Relaxed structures: GaAlSb2

Films of GaAlSb2 with (110) faces were cut to different thicknesses. Each has the bulk's composition, and bare surfaces. The in-plane lattice was held at the bulk's, and all atoms relaxed.

GaAlSb2 (I-42d), relaxed in HSE06:
{"group": "I-42d", "cell": {"a": 6.155, "c": 12.311}, "sites": [["Al", "4b", 0, 0, 0.5], ["Ga", "4a", 0, 0, 0], ["Sb", "8d", 0.2486, 0.75, 0.125]]}

The (110) surface of GaAlSb2 (I-42d), 4.3 Å film, relaxed in HSE06:
8
Lattice="7.5387 -0.0005 0 -2.513 7.1075 0 0 0 15.1904" pbc="T T F"
Sb 0.203 2.521 6.219
Sb 2.7 6.086 6.234
Al 7.339 0.14 7.325
Ga 2.322 3.69 7.29
Ga 3.579 0.136 7.9
Al 6.083 3.693 7.865
Sb 3.957 2.532 8.956
Sb -1.054 6.075 8.971

The (110) surface of GaAlSb2 (I-42d), 4.3 Å film, relaxed in PBEsol:
8
Lattice="7.5135 0 0 -2.5041 7.084 0 0 0 15.1904" pbc="T T F"
Sb 0.213 2.511 6.206
Sb 2.695 6.058 6.236
Ga 2.31 3.678 7.303
Al 7.306 0.15 7.351
Al 6.053 3.692 7.84
Ga 3.562 0.136 7.887
Sb 3.947 2.516 8.955
Sb -1.039 6.053 8.984

The (110) surface of GaAlSb2 (I-42d), 4.3 Å film, relaxed in r2SCAN:
8
Lattice="7.5399 -0.0004 0 -2.5133 7.1087 0 0 0 15.1904" pbc="T T F"
Sb 0.209 2.519 6.22
Sb 2.697 6.088 6.244
Al 7.342 0.139 7.329
Ga 2.32 3.693 7.289
Ga 3.576 0.138 7.902
Al 6.085 3.694 7.861
Sb 3.953 2.534 8.946
Sb -1.048 6.074 8.971

The (110) surface of GaAlSb2 (I-42d), 8.7 Å film, relaxed in HSE06:
16
Lattice="7.5387 -0.0005 0 -2.513 7.1075 0 0 0 19.5285" pbc="T T F"
Sb -0.012 2.685 6.202
Sb 2.476 6.237 6.226
Ga 2.267 3.729 7.042
Al 7.276 0.188 7.055
Al -1.104 3.443 8.531
Ga 1.396 7.008 8.552
Sb -1.125 6.122 8.747
Sb 3.904 2.57 8.754
Sb 0.134 2.571 10.774
Sb 2.644 6.122 10.782
Al 2.665 3.443 10.998
Ga -2.373 7.008 10.976
Al 3.506 0.189 12.473
Ga 6.036 3.728 12.486
Sb 3.757 2.684 13.326
Sb -1.294 6.237 13.302

The (110) surface of GaAlSb2 (I-42d), 8.7 Å film, relaxed in PBEsol:
16
Lattice="7.5135 0 0 -2.5041 7.084 0 0 0 19.5285" pbc="T T F"
Sb -0.007 2.682 6.195
Sb 2.457 6.215 6.232
Al 7.234 0.202 7.093
Ga 2.251 3.722 7.072
Al -1.087 3.424 8.528
Ga 1.398 6.978 8.557
Sb 3.897 2.555 8.758
Sb -1.114 6.099 8.759
Sb 0.141 2.555 10.77
Sb 2.642 6.099 10.77
Al 2.67 3.424 11
Ga -2.359 6.978 10.971
Al 3.477 0.202 12.436
Ga 6.008 3.722 12.456
Sb 3.75 2.682 13.333
Sb -1.3 6.215 13.296

The (110) surface of GaAlSb2 (I-42d), 8.7 Å film, relaxed in r2SCAN:
16
Lattice="7.5399 -0.0004 0 -2.5133 7.1087 0 0 0 19.5285" pbc="T T F"
Sb -0.009 2.688 6.201
Sb 2.471 6.236 6.233
Al 7.28 0.187 7.043
Ga 2.267 3.729 7.036
Al -1.103 3.443 8.535
Ga 1.396 7.009 8.56
Sb 3.902 2.57 8.743
Sb -1.125 6.125 8.74
Sb 0.132 2.57 10.785
Sb 2.645 6.125 10.788
Al 2.667 3.442 10.994
Ga -2.374 7.009 10.968
Al 3.51 0.188 12.486
Ga 6.037 3.729 12.492
Sb 3.761 2.688 13.328
Sb -1.299 6.237 13.296

The (110) surface of GaAlSb2 (I-42d), 13.0 Å film, relaxed in HSE06:
24
Lattice="7.5387 -0.0005 0 -2.513 7.1075 0 0 0 23.8667" pbc="T T F"
Sb -0.061 2.716 6.216
Sb 2.432 6.272 6.234
Al 7.241 0.212 7.041
Ga 2.226 3.759 7.016
Al -1.145 3.469 8.552
Ga 1.361 7.037 8.567
Sb 3.87 2.593 8.707
Sb -1.152 6.144 8.72
Sb 0.07 2.607 10.796
Sb 2.587 6.173 10.793
Al 2.593 3.499 10.888
Ga -2.434 7.048 10.896
Ga -1.177 3.494 12.971
Al 1.336 7.052 12.978
Sb 3.844 2.619 13.074
Sb -1.187 6.161 13.071
Sb 0.105 2.59 15.147
Sb 2.614 6.146 15.16
Ga 2.618 3.483 15.299
Al -2.402 7.023 15.315
Al 5.985 3.766 16.825
Ga 3.483 0.205 16.85
Sb 3.689 2.718 17.633
Sb -1.318 6.269 17.651

The (110) surface of GaAlSb2 (I-42d), 13.0 Å film, relaxed in PBEsol:
24
Lattice="7.5135 0 0 -2.5041 7.084 0 0 0 23.8667" pbc="T T F"
Sb -0.058 2.712 6.217
Sb 2.413 6.253 6.253
Al 7.201 0.225 7.09
Ga 2.209 3.753 7.052
Al -1.131 3.451 8.554
Ga 1.36 7.012 8.581
Sb 3.862 2.579 8.713
Sb -1.141 6.121 8.743
Sb 0.07 2.59 10.795
Sb 2.584 6.155 10.79
Al 2.587 3.486 10.892
Ga -2.422 7.02 10.905
Ga -1.17 3.478 12.961
Al 1.335 7.028 12.975
Sb 3.836 2.614 13.076
Sb -1.182 6.132 13.071
Sb 0.111 2.579 15.124
Sb 2.61 6.121 15.153
Ga 2.612 3.47 15.286
Al -2.383 6.993 15.313
Ga 3.461 0.211 16.815
Al 5.949 3.767 16.777
Sb 3.665 2.711 17.614
Sb -1.31 6.254 17.65

The (110) surface of GaAlSb2 (I-42d), 13.0 Å film, relaxed in r2SCAN:
24
Lattice="7.5399 -0.0004 0 -2.5133 7.1087 0 0 0 23.8667" pbc="T T F"
Sb -0.058 2.719 6.213
Sb 2.428 6.271 6.24
Al 7.245 0.212 7.032
Ga 2.225 3.76 7.012
Al -1.145 3.469 8.553
Ga 1.36 7.039 8.574
Sb 3.869 2.592 8.697
Sb -1.151 6.147 8.718
Sb 0.069 2.604 10.8
Sb 2.59 6.176 10.794
Al 2.594 3.499 10.884
Ga -2.433 7.048 10.894
Ga -1.177 3.494 12.973
Al 1.338 7.053 12.982
Sb 3.847 2.621 13.072
Sb -1.188 6.159 13.067
Sb 0.105 2.593 15.149
Sb 2.612 6.146 15.17
Ga 2.617 3.484 15.293
Al -2.401 7.024 15.313
Al 5.988 3.766 16.834
Ga 3.482 0.206 16.855
Sb 3.685 2.717 17.627
Sb -1.314 6.273 17.654

The (110) surface of GaAlSb2 (I-42d), 17.4 Å film, relaxed in HSE06:
32
Lattice="7.5387 -0.0005 0 -2.513 7.1075 0 0 0 28.2048" pbc="T T F"
Sb -0.083 2.732 6.212
Sb 2.41 6.286 6.233
Al 7.222 0.227 7.029
Ga 2.207 3.772 7.009
Al -1.162 3.482 8.553
Ga 1.343 7.049 8.571
Sb 3.853 2.605 8.698
Sb -1.171 6.157 8.703
Sb 0.049 2.623 10.801
Sb 2.566 6.187 10.801
Al 2.573 3.513 10.875
Ga -2.457 7.065 10.87
Sb 3.834 2.627 13.049
Ga -1.196 3.511 12.982
Sb -1.2 6.17 13.031
Al 1.314 7.066 12.992
Sb 0.065 2.627 15.156
Ga 2.573 3.51 15.223
Sb 2.57 6.17 15.174
Al -2.455 7.066 15.213
Al -1.197 3.513 17.33
Ga 1.313 7.064 17.335
Sb 3.818 2.623 17.404
Sb -1.204 6.187 17.404
Sb 0.083 2.606 19.507
Sb 2.599 6.157 19.502
Ga -2.426 7.049 19.634
Al 2.608 3.482 19.652
Al 3.452 0.227 21.176
Ga 5.976 3.772 21.196
Sb 3.687 2.732 21.993
Sb -1.36 6.287 21.972

The (110) surface of GaAlSb2 (I-42d), 17.4 Å film, relaxed in PBEsol:
32
Lattice="7.5135 0 0 -2.5041 7.084 0 0 0 28.2048" pbc="T T F"
Sb -0.081 2.731 6.222
Sb 2.389 6.267 6.259
Al 7.18 0.24 7.082
Ga 2.19 3.767 7.053
Al -1.147 3.464 8.566
Ga 1.342 7.023 8.592
Sb 3.844 2.592 8.714
Sb -1.16 6.135 8.73
Sb 0.049 2.608 10.812
Sb 2.562 6.169 10.806
Al 2.567 3.5 10.888
Ga -2.446 7.039 10.883
Ga -1.19 3.498 12.981
Sb -1.197 6.144 13.034
Al 1.311 7.042 12.993
Sb 3.827 2.621 13.062
Sb 0.07 2.621 15.143
Ga 2.567 3.498 15.224
Sb 2.56 6.144 15.171
Al -2.446 7.042 15.212
Al -1.19 3.5 17.317
Ga 1.31 7.039 17.322
Sb 3.806 2.608 17.392
Sb -1.194 6.169 17.399
Sb 0.088 2.592 19.491
Sb 2.596 6.135 19.475
Al 2.609 3.464 19.639
Ga -2.415 7.023 19.613
Al 3.424 0.24 21.123
Ga 5.946 3.767 21.152
Sb -1.368 6.267 21.946
Sb 3.676 2.731 21.983

The (110) surface of GaAlSb2 (I-42d), 17.4 Å film, relaxed in r2SCAN:
32
Lattice="7.5399 -0.0004 0 -2.5133 7.1087 0 0 0 28.2048" pbc="T T F"
Sb -0.079 2.736 6.209
Sb 2.405 6.286 6.238
Al 7.225 0.227 7.02
Ga 2.206 3.773 7.005
Al -1.162 3.482 8.554
Ga 1.342 7.051 8.576
Sb 3.851 2.605 8.689
Sb -1.171 6.161 8.7
Sb 0.048 2.621 10.805
Sb 2.568 6.19 10.801
Al 2.574 3.513 10.872
Ga -2.457 7.065 10.868
Ga -1.195 3.511 12.983
Sb -1.201 6.168 13.026
Al 1.315 7.067 12.994
Sb 3.837 2.629 13.05
Sb 0.067 2.629 15.154
Ga 2.575 3.51 15.222
Sb 2.569 6.168 15.179
Al -2.455 7.067 15.21
Al -1.196 3.513 17.332
Ga 1.313 7.065 17.337
Sb 3.818 2.621 17.4
Sb -1.202 6.19 17.404
Sb 0.081 2.605 19.516
Sb 2.599 6.16 19.504
Ga -2.428 7.051 19.628
Al 2.608 3.482 19.651
Al 3.455 0.227 21.185
Ga 5.975 3.773 21.199
Sb 3.691 2.736 21.996
Sb -1.365 6.287 21.967
